Cubic Co3PdN from first principles

The starting structure is a calculated one, made by putting other elements into a structure from the Materials Project or the Crystallography Open Database and relaxing it with the learned potential PET-OMat.

How was it computed?
Structure relaxed by r2SCAN in our DFT code. Relaxed separately: the hybrid HSE06 (our DFT code) and PBEsol (our DFT code).

Computing times, on virtual CPUs of a shared AMD EPYC server
Method | k-points | One run
r2SCAN (our DFT code) | 11×11×11 | 38 s on 1 CPU
r2SCAN (VASP) | 11×11×11 | not given
PBEsol (our DFT code) | 11×11×11 | 27 s on 1 CPU
r2SCAN (our DFT code, second run) | 11×11×11 | 22 s on 1 CPU
M06-SX (VASP) | 6×6×6 | not given
HSE06 (our DFT code) | 9×9×9 | 30 s on 8 CPUs
HSE06 (VASP) | 10×10×10 | not given
PBEsol+DMFT (w2dynamics) | 18×18×18 | not given
One run is the wall time to compute the 5-atom cell from scratch, at fixed geometry with those k-points, plus any analysis of its bands, orbitals and charges, which differs between methods. HSE06 (VASP) takes its exact exchange from every second k-point along each axis. DMFT's k-points and times are for primitive cells, which can have fewer atoms, and one run covers its bands and all the iterations of its loop.

r2SCAN tends to overstate a metal's moments. HSE06 tends to make a metal's bands too wide and its moments too large, so a GGA is often nearer to measurement. The density of states is a broadened average over interpolated bands, and can be 20% or more from the value at the Fermi level itself. The spins were started parallel, and another order may lie lower.

Where are the atoms?
The crystal is cubic (Pm-3m). Its primitive cell in POSCAR format:
Co3PdN
1.0
3.7899 0 0
0 3.7899 0
0 0 3.7899
N Co Pd
1 3 1
Direct
0.5 0.5 0.5
0 0.5 0.5
0.5 0 0.5
0.5 0.5 0
0 0 0

What does the calculation predict?
Property | r2SCAN | HSE06 | PBEsol
Formation energy (eV/atom) | −0.039 | −0.187 | −0.058
Spin moment per atom (μB) | 1.13 | 1.20 | 0.99
Volume per atom (Å³) | 10.89 | 11.16 | 10.48
Bulk modulus (GPa) | n/a | 199 | 245
Density of states at E_F (states/eV per atom) | 0.67 | 0.13 | 1.00
Shear modulus (GPa) | n/a | 55 | 110

It has no band gap in r2SCAN, and the states at the Fermi level are mainly Co d. It has none in HSE06 either. Dynamical mean-field theory (PBEsol+DMFT in w2dynamics; U = 8.1 eV and J = 0.88 eV on Co d; U = 5.2 eV and J = 0.7 eV on Pd d; a static U of 6 eV on N p) describes the paramagnet at 600 K. Such results depend on U and J, and some true Mott insulators stay metals. The paramagnet is a metal whose quasiparticles are damped, so its mass enhancement is rough. It has a mass enhancement of 3.2 and unscreened d moments of up to 1.1 μB.

What has been measured?
The measured lattice constant a is 3.806 Å (Dugu et al., 2025; on deposited layers), while r2SCAN gives 3.790 Å. The measured ordered moment of Co is 1.2 μB (Dugu et al., 2025; it includes the orbital moment; on deposited layers), while r2SCAN gives 1.80 μB.

What is known of its stability?
At 0 K, r2SCAN finds no imaginary vibration at the zone centre.